Relaxed structures: CrO3

Biaxial strain was applied to CrO3 in the (001) plane. Positive strain is tensile. The atoms and the rest of the lattice relaxed, so that the only stress is the imposed one.

CrO3 (Ama2), -1.2% biaxial strain in the (001) plane, relaxed in PBE+D3(BJ) (VASP):
{"group": "Ama2", "cell": {"a": 5.68, "b": 8.377, "c": 4.824}, "sites": [["Cr", "4b", 0.25, 0.3963, 0.0054], ["O", "4a", 0, 0, 0.6191], ["O", "4b", 0.25, 0.223, 0.1378], ["O", "4b", 0.25, 0.3794, 0.679]]}

CrO3 (Ama2), -2.4% biaxial strain in the (001) plane, relaxed in PBE+D3(BJ) (VASP):
{"group": "Ama2", "cell": {"a": 5.611, "b": 8.276, "c": 4.872}, "sites": [["Cr", "4b", 0.25, 0.1072, 0.4963], ["O", "4a", 0, 0, 0.3828], ["O", "4b", 0.25, 0.1268, 0.8191], ["O", "4b", 0.25, 0.2814, 0.3605]]}

CrO3 (Ama2), -3.6% biaxial strain in the (001) plane, relaxed in PBE+D3(BJ) (VASP):
{"group": "Ama2", "cell": {"a": 5.542, "b": 8.174, "c": 4.918}, "sites": [["Cr", "4b", 0.25, 0.1106, 0.4977], ["O", "4a", 0, 0, 0.3842], ["O", "4b", 0.25, 0.1324, 0.8172], ["O", "4b", 0.25, 0.2859, 0.3595]]}

CrO3 (Ama2), -3.6% biaxial strain in the (001) plane, other dimensions held, relaxed in PBE+D3(BJ) (VASP):
{"group": "Ama2", "cell": {"a": 5.542, "b": 8.174, "c": 4.784}, "sites": [["Cr", "4b", 0.25, 0.11, 0.4963], ["O", "4a", 0, 0, 0.3781], ["O", "4b", 0.25, 0.1293, 0.825], ["O", "4b", 0.25, 0.2866, 0.3593]]}
